Computed properties of Sn2GeSi2CN8 (Pm)

This crystal was modelled from Sn2GeSi3N8 (Pm; itself made from Si3N4 by substitution) by replacing 33.3% of the Si by C in an ordered pattern.

We optimised the atoms and lattice with plane-wave PBE in Quantum ESPRESSO, keeping the symmetry. We then ran the hybrid PBE0@PBE (GPAW) on the result.

Computing times, on virtual CPUs of a shared server
Method | k-points | One run
PBE (Quantum ESPRESSO) | 4×8×4 | 4.1 min on 8 CPUs
LAK (VASP) | 4×8×4 | not given
PBE0@PBE (GPAW) | 2×4×2 | not given
One run is the wall time to compute the 14-atom cell from scratch, at fixed geometry with those k-points, plus any analysis of its bands, orbitals and charges, which differs between methods.

A machine-learned potential finds that this structure, once disturbed, distorts and gains at least 122 meV per atom. The PBE0@PBE k-mesh misses a band edge, which was reached by a step of 0.13 eV along the PBE bands. The formation energy's elemental references include diamond-cubic C.

Monoclinic, Pm (No. 6), with a = 7.955 Å, b = 3.073 Å, c = 7.965 Å, β = 119.6°
N 1a (0.679, 0, 0.345), 1b (0.336, 1/2, 0.645), 1a (0.301, 0, 0.954), 1b (0.264, 1/2, 0.307), 1b (0.954, 1/2, 0.676), 1a (0.076, 0, 0.413), 1b (0.703, 1/2, 0.987), 1a (0.648, 0, 0.667)
C 1b (0.206, 1/2, 0.446)
Si 1a (0.826, 0, 0.593), 1b (0.590, 1/2, 0.741)
Ge 1b (0.223, 1/2, 0.806)
Sn 1a (0.392, 0, 0.247), 1a (0.802, 0, 0.173)

Method | Band gap (eV) | Formation energy (eV/atom) | Volume per atom (Å³) | Harmonic-mean electron mass (m_e)
PBE | 1.05 | 0.022 | 12.10 | 0.318
PBE0@PBE | 2.97 | n/a | n/a | n/a

In PBE the gap is indirect; the valence edge is mainly N p. Local-orbital LDA in the program CP2K disagrees on the formation energy, giving −0.364 eV/atom. The machine-learned potential PET-OMat-S+D3(BJ) disagrees on the formation energy, giving −0.159 eV/atom.

At 0 K, the machine-learned potential PET-OMat-S+D3(BJ) finds it unstable, with imaginary vibration at the zone centre (down to 645i cm⁻¹). In PBE it is unstable against its elements.